Sc2Au2Cd3 (C2/m)

This crystal was derived from Sc2Au2Zn3 (C2/m) by replacing Zn by Cd.

We optimised the atoms and lattice with plane-wave r2SCAN in VASP, keeping the symmetry. For comparison we relaxed it with PBEsol (VASP) and the machine-learned potential PET-MAD-S 1.6.

Computing times, on virtual CPUs of a shared AMD EPYC server
Method | k-points | One run
r2SCAN (VASP) | 10×10×7 | 4.5 min on 16 CPUs
PBEsol (VASP) | 10×10×7 | 4 min on 4 CPUs
PET-MAD-S 1.6 | n/a | under 1 s on 1 CPU
One run is the wall time to compute the 7-atom cell from scratch, at fixed geometry with those k-points, plus any analysis of its bands, orbitals and charges, which differs between methods.

The cell's proportions changed by 38% as it relaxed. To within 0.02 Å, the relaxed crystal has the higher symmetry R-3m. In a test of crystals so near a higher symmetry, about one in twenty had stopped over 1 meV per atom short of its minimum. The density of states is a broadened average over interpolated bands, and can be 20% or more from the value at the Fermi level itself.

data_Sc2Au2Cd3
_symmetry_space_group_name_H-M 'C2/m'
_symmetry_Int_Tables_number 12
_cell_length_a 8.338
_cell_length_b 4.809
_cell_length_c 7.714
_cell_angle_alpha 90
_cell_angle_beta 111.04
_cell_angle_gamma 90
loop_
_atom_site_label
_atom_site_fract_x
_atom_site_fract_y
_atom_site_fract_z
Sc1 0.3945 0 0.1842
Cd1 0 0 0
Cd2 0.1357 0 0.4083
Au1 0.7352 0 0.2068

Method | Formation energy (eV/atom) | Volume per atom (Å³) | Bulk modulus (GPa) | Density of states at E_F (states/eV per atom)
r2SCAN | −0.511 | 20.62 | n/a | 0.43
PBEsol | −0.485 | 19.96 | n/a | 0.45
PET-MAD-S 1.6 | −0.512 | 20.59 | 75 | n/a

It has no band gap in r2SCAN.

At 0 K, PET-MAD-S 1.6 finds no imaginary vibration in a supercell of 56 atoms.